Ca5Mg4Co2 (Pbam)

The starting structure is that of Lu5Ni2In4 (Pbam), with Ni replaced by Co, Lu replaced by Ca, and In replaced by Mg.

VASP relaxed the atoms and the lattice in PBE, with PBE PAW potentials (Mg, Ca_pv, Co), a 520 eV cutoff, Gaussian smearing of 0.1 eV and 3×2×7 k-points along the computed cell's own vectors. The spins are collinear and spin–orbit coupling is left out, so no moment has an orbital part. An atom's moment is the part within a sphere round it, so the atoms' moments needn't add up to the cell's. In a test, such moments on V to Ni lay typically 0.2 to 0.4 μB from measured ordered moments. In a test, a search of spin orders like the one below ended with antiparallel spins for three in four known antiferromagnets, and with parallel ones for seven in eight ferromagnets.

Computing times, on virtual CPUs of a shared Intel Xeon server
Method | k-points | Work | Runs | Total CPU time
PBE (VASP) | 3×2×7 | 1 cell of 22 atoms, relaxed | 9 | 10 h
A total includes any relaxation, mostly from another method's geometry, and further runs for band edges, spin states, other properties or references, whose cells and meshes can differ.

The PBE formation energy is against the pure elements, each relaxed by the same method, and has no fitted corrections. In a test on known compounds, such values lay typically 0.05 eV per atom from measured enthalpies, and over 0.18 in one case of ten.

The crystal is orthorhombic (Pbam). Its 22-atom cell in extended XYZ format, in Å:
22
Lattice="8.4199 0 0 0 18.2998 0 0 0 3.7928" pbc="T T T"
Mg 1.702 1.408 1.896
Mg 3.589 15.397 1.896
Mg 4.831 2.902 1.896
Mg 0.621 6.248 1.896
Mg 7.799 12.052 1.896
Mg 6.718 16.892 1.896
Mg 5.912 7.742 1.896
Mg 2.508 10.558 1.896
Ca 7.461 1.658 0
Ca 6.473 5.082 0
Ca 6.157 14.232 0
Ca 3.251 7.492 0
Ca 0.959 16.642 0
Ca 1.947 13.218 0
Ca 4.21 0 0
Ca 2.263 4.068 0
Ca 5.168 10.808 0
Ca 0 9.15 0
Co 8.419 3.61 1.896
Co 0.001 14.69 1.896
Co 4.211 12.76 1.896
Co 4.209 5.54 1.896

Spin moments in μB, in the same order of atoms:
PBE: −0.01 −0.01 0.01 −0.01 0.01 0.01 0.01 −0.01 −0.07 0.01 0.01 0.07 0.07 −0.01 0.00 −0.01 −0.07 0.00 1.00 −1.00 1.00 −1.00

Property | Method and value
Net spin moment of the 22-atom cell | PBE gives 0.00 μB
Formation energy | PBE gives 0.086 eV/atom
Volume | PBE gives 26.56 Å³ per atom

In PBE the state given has antiparallel spins that cancel, and no gap or one of under 0.1 eV. Its spins started with sizes of 2.5 μB on Co. The crystal was first relaxed from a start with parallel spins, and two other patterns of signs were then tried at that geometry. The lower lay 3 meV per atom of Co below the first state, so it was relaxed in its turn and is the one given. The first had parallel spins, with a net moment of 2.74 μB for this cell. So small a difference leaves the true order open. The relaxation kept the symmetry of the atoms and their starting spins. Any distortions of under 0.02 Å were then averaged out.

As the formation energy is positive, the crystal is unstable against its elements in this method.